Relaxed structures: TaNbN2

In TaNbN2, every Ta atom was replaced by Ti, V or Hf. Each began in the structure of TaNbN2, and the atoms and the lattice relaxed within its symmetry.

TaNbN2 (Pmm2), relaxed in TM (VASP):
{"group": "Pmm2", "cell": {"a": 2.884, "b": 2.942, "c": 5.094}, "sites": [["N", "1a", 0, 0, 0.3294], ["N", "1b", 0, 0.5, 0.8372], ["Nb", "1c", 0.5, 0, 0.6677], ["Ta", "1d", 0.5, 0.5, 0.1657]]}

TaNbN2 (Pmm2), relaxed in r2SCAN+SOC (our DFT code):
{"group": "Pmm2", "cell": {"a": 2.879, "b": 2.945, "c": 5.101}, "sites": [["N", "1a", 0, 0, 0.3285], ["N", "1b", 0, 0.5, 0.8381], ["Nb", "1c", 0.5, 0, 0.6677], ["Ta", "1d", 0.5, 0.5, 0.1657]]}

TiNbN2 (Pmm2), relaxed in TM (VASP):
{"group": "Pmm2", "cell": {"a": 2.788, "b": 2.916, "c": 5.059}, "sites": [["N", "1a", 0, 0, 0.3287], ["N", "1b", 0, 0.5, 0.8393], ["Nb", "1c", 0.5, 0, 0.6622], ["Ti", "1d", 0.5, 0.5, 0.1698]]}

TiNbN2 (Pmm2), relaxed in r2SCAN+SOC (our DFT code):
{"group": "Pmm2", "cell": {"a": 2.781, "b": 2.92, "c": 5.07}, "sites": [["N", "1a", 0, 0, 0.328], ["N", "1b", 0, 0.5, 0.8401], ["Nb", "1c", 0.5, 0, 0.6614], ["Ti", "1d", 0.5, 0.5, 0.1704]]}

VNbN2 (Pmm2), relaxed in TM (VASP):
{"group": "Pmm2", "cell": {"a": 2.772, "b": 2.856, "c": 4.917}, "sites": [["N", "1a", 0, 0, 0.3225], ["N", "1b", 0, 0.5, 0.8445], ["Nb", "1c", 0.5, 0, 0.6653], ["V", "1d", 0.5, 0.5, 0.1678]]}

VNbN2 (Pmm2), relaxed in r2SCAN+SOC (our DFT code):
{"group": "Pmm2", "cell": {"a": 2.767, "b": 2.858, "c": 4.92}, "sites": [["N", "1a", 0, 0, 0.3225], ["N", "1b", 0, 0.5, 0.845], ["Nb", "1c", 0.5, 0, 0.6651], ["V", "1d", 0.5, 0.5, 0.1674]]}

HfNbN2 (Pmm2), relaxed in PBEsol (our DFT code):
{"group": "Pmm2", "cell": {"a": 2.866, "b": 3.001, "c": 5.188}, "sites": [["Hf", "1d", 0.5, 0.5, 0.1686], ["N", "1a", 0, 0, 0.3381], ["N", "1b", 0, 0.5, 0.8295], ["Nb", "1c", 0.5, 0, 0.6638]]}

HfNbN2 (Pmm2), relaxed in TM (VASP):
{"group": "Pmm2", "cell": {"a": 2.88, "b": 3.009, "c": 5.203}, "sites": [["Hf", "1d", 0.5, 0.5, 0.1686], ["N", "1a", 0, 0, 0.3359], ["N", "1b", 0, 0.5, 0.8317], ["Nb", "1c", 0.5, 0, 0.6638]]}

HfNbN2 (Pmm2), relaxed in r2SCAN+SOC (our DFT code):
{"group": "Pmm2", "cell": {"a": 2.88, "b": 3.018, "c": 5.222}, "sites": [["Hf", "1d", 0.5, 0.5, 0.1687], ["N", "1a", 0, 0, 0.3359], ["N", "1b", 0, 0.5, 0.8319], ["Nb", "1c", 0.5, 0, 0.6636]]}

VNbN2 (Pmm2), held on the lattice of TaNbN2, relaxed in r2SCAN (our DFT code):
{"group": "Pmm2", "cell": {"a": 2.88, "b": 2.945, "c": 5.101}, "sites": [["N", "1a", 0, 0, 0.3272], ["N", "1b", 0, 0.5, 0.8397], ["Nb", "1c", 0.5, 0, 0.6647], ["V", "1d", 0.5, 0.5, 0.1685]]}

VNbN2 (Pmm2), held on the lattice of TaNbN2, relaxed in PBEsol (our DFT code):
{"group": "Pmm2", "cell": {"a": 2.864, "b": 2.931, "c": 5.074}, "sites": [["N", "1a", 0, 0, 0.326], ["N", "1b", 0, 0.5, 0.8415], ["Nb", "1c", 0.5, 0, 0.6651], ["V", "1d", 0.5, 0.5, 0.1674]]}

VNbN2 (Pmm2), held on the lattice of TaNbN2, relaxed in TM (VASP):
{"group": "Pmm2", "cell": {"a": 2.884, "b": 2.942, "c": 5.094}, "sites": [["N", "1a", 0, 0, 0.3268], ["N", "1b", 0, 0.5, 0.8404], ["Nb", "1c", 0.5, 0, 0.665], ["V", "1d", 0.5, 0.5, 0.1678]]}

VNbN2 (Pmm2), held on the lattice of TaNbN2, relaxed in r2SCAN+SOC (our DFT code):
{"group": "Pmm2", "cell": {"a": 2.879, "b": 2.945, "c": 5.101}, "sites": [["N", "1a", 0, 0, 0.3271], ["N", "1b", 0, 0.5, 0.8398], ["Nb", "1c", 0.5, 0, 0.6646], ["V", "1d", 0.5, 0.5, 0.1685]]}
